ScInBi2O6 (R3)

ScInBi2O6 was derived from ScIn3O6 (R3; itself made from In2O3 by substitution) by replacing 66.7% of the In by Ga in an ordered pattern, then replacing Ga by Bi.

Method
VASP relaxed the cell in PBE, with PBE PAW potentials (O, Sc_sv, In_d, Bi_d), a 520 eV cutoff, Gaussian smearing of 0.02 eV, at least 30 steps in each loop of a response to a field. That geometry also served for the hybrid r2SCAN0 (VASP). A copy was also relaxed with the machine-learned potential MACE-MPA-0.

Computing times, on virtual CPUs of a shared server
Method | k-points | One run
PBE (VASP) | 6×6×6 | 3.3 min on 1 CPU
SCAN (VASP) | 6×6×6 | 3.8 min on 2 CPUs
r2SCAN0 (VASP) | 3×3×3 | 6.6 min on 6 CPUs
MACE-MPA-0 | n/a | under 1 s on 1 CPU
One run is the wall time to compute the 10-atom cell from scratch, at fixed geometry with those k-points, plus any analysis of its bands, orbitals and charges, which differs between methods.

The r2SCAN0 k-mesh misses a band edge, which was reached by a step of 0.39 eV along the PBE bands. Spin-orbit coupling is left out of the properties listed below, though the crystal holds Bi.

Structure
The crystal is trigonal (R3). Its primitive cell in POSCAR format:
ScInBi2O6
1.0
2.9204 1.6861 4.927
-2.9204 1.6861 4.927
0 -3.3722 4.927
O Sc Bi In
6 1 2 1
Direct
0.0512 0.6971 0.508
0.6971 0.508 0.0512
0.508 0.0512 0.6971
0.0044 0.1842 0.5623
0.5623 0.0044 0.1842
0.1842 0.5623 0.0044
0.8556 0.8556 0.8556
0.6406 0.6406 0.6406
0.1405 0.1405 0.1405
0.3562 0.3562 0.3562

Properties
Property | Method and value
Band gap (eV) | PBE gives 2.92, r2SCAN0 gives 5.13
Formation energy (eV/atom) | PBE gives −1.872, MACE-MPA-0 gives −2.030
Volume per atom (Å³) | PBE gives 14.56, MACE-MPA-0 gives 14.61
Bulk modulus (GPa) | MACE-MPA-0 gives 84

In PBE the gap is indirect; the valence edge is mainly O p; the conduction edge is mainly Bi p and O p.

Stability
At 0 K, MACE-MPA-0 finds no imaginary vibration in a supercell of 80 atoms.